Relaxed structures: NiTa2O6

In NiTa2O6, one Ni atom in 4 was replaced by Sc, Rh or Hf. All runs used one cell of 36 atoms, in which the atoms and the lattice relaxed.

Sc substituting for Ni in NiTa2O6 (P42/mnm), 1 in 4, spin-polarized, relaxed in r2SCAN (VASP):
{"group": "Immm", "cell": {"a": 6.709, "b": 6.725, "c": 18.316}, "sites": [["Ni", "2c", 0, 0, 0.5], ["Ni", "4j", 0, 0.5, 0.2507], ["O", "4g", 0, 0.3124, 0], ["O", "4h", 0, 0.31, 0.5], ["O", "8l", 0, 0.2953, 0.1625], ["O", "8l", 0, 0.2963, 0.3376], ["O", "8m", 0.193, 0, 0.2515], ["O", "8m", 0.2013, 0, 0.0881], ["O", "8m", 0.2043, 0, 0.4136], ["Sc", "2a", 0, 0, 0], ["Ta", "4i", 0, 0, 0.1716], ["Ta", "4i", 0, 0, 0.3364], ["Ta", "4j", 0, 0.5, 0.0864], ["Ta", "4j", 0, 0.5, 0.4157]]}

Sc substituting for Ni in NiTa2O6 (P42/mnm), 1 in 4, spin-polarized, relaxed in PBEsol (VASP):
{"group": "Immm", "cell": {"a": 6.71, "b": 6.729, "c": 18.123}, "sites": [["Ni", "2c", 0, 0, 0.5], ["Ni", "4j", 0, 0.5, 0.2504], ["O", "4g", 0, 0.3115, 0], ["O", "4h", 0, 0.3099, 0.5], ["O", "8l", 0, 0.2952, 0.1634], ["O", "8l", 0, 0.296, 0.3367], ["O", "8m", 0.1936, 0, 0.2521], ["O", "8m", 0.2011, 0, 0.0883], ["O", "8m", 0.2046, 0, 0.4148], ["Sc", "2a", 0, 0, 0], ["Ta", "4i", 0, 0, 0.1721], ["Ta", "4i", 0, 0, 0.3374], ["Ta", "4j", 0, 0.5, 0.0868], ["Ta", "4j", 0, 0.5, 0.4152]]}

Rh substituting for Ni in NiTa2O6 (P42/mnm), 1 in 4, spin-polarized, relaxed in PBEsol (VASP):
{"group": "Immm", "cell": {"a": 6.704, "b": 6.722, "c": 17.997}, "sites": [["Ni", "2c", 0, 0, 0.5], ["Ni", "4j", 0, 0.5, 0.2499], ["O", "4e", 0.1926, 0.5, 0.5], ["O", "4f", 0.1923, 0.5, 0], ["O", "8l", 0, 0.1924, 0.2502], ["O", "8l", 0, 0.2018, 0.0848], ["O", "8l", 0, 0.2038, 0.414], ["O", "8m", 0.2026, 0.5, 0.1637], ["O", "8m", 0.2041, 0.5, 0.3363], ["Rh", "2a", 0, 0, 0], ["Ta", "4i", 0, 0, 0.1683], ["Ta", "4i", 0, 0, 0.336], ["Ta", "4j", 0, 0.5, 0.0843], ["Ta", "4j", 0, 0.5, 0.4141]]}

Hf substituting for Ni in NiTa2O6 (P42/mnm), 1 in 4, spin-polarized, relaxed in r2SCAN (VASP):
{"group": "Immm", "cell": {"a": 6.726, "b": 6.727, "c": 18.369}, "sites": [["Hf", "2a", 0, 0, 0], ["Ni", "2c", 0, 0, 0.5], ["Ni", "4j", 0, 0.5, 0.2491], ["O", "4e", 0.1903, 0.5, 0.5], ["O", "4f", 0.1904, 0.5, 0], ["O", "8l", 0, 0.1936, 0.252], ["O", "8l", 0, 0.1989, 0.0857], ["O", "8l", 0, 0.2054, 0.4134], ["O", "8m", 0.203, 0.5, 0.1613], ["O", "8m", 0.2067, 0.5, 0.3381], ["Ta", "4i", 0, 0, 0.1742], ["Ta", "4i", 0, 0, 0.3378], ["Ta", "4j", 0, 0.5, 0.0841], ["Ta", "4j", 0, 0.5, 0.412]]}

Hf substituting for Ni in NiTa2O6 (P42/mnm), 1 in 4, spin-polarized, relaxed in PBEsol (VASP):
{"group": "Immm", "cell": {"a": 6.729, "b": 6.745, "c": 18.173}, "sites": [["Hf", "2a", 0, 0, 0], ["Ni", "2c", 0, 0, 0.5], ["Ni", "4j", 0, 0.5, 0.2494], ["O", "4g", 0, 0.3094, 0], ["O", "4h", 0, 0.3098, 0.5], ["O", "8l", 0, 0.2905, 0.1619], ["O", "8l", 0, 0.2947, 0.3388], ["O", "8m", 0.195, 0, 0.2527], ["O", "8m", 0.1996, 0, 0.0861], ["O", "8m", 0.2073, 0, 0.4143], ["Ta", "4i", 0, 0, 0.1751], ["Ta", "4i", 0, 0, 0.3391], ["Ta", "4j", 0, 0.5, 0.0884], ["Ta", "4j", 0, 0.5, 0.4152]]}
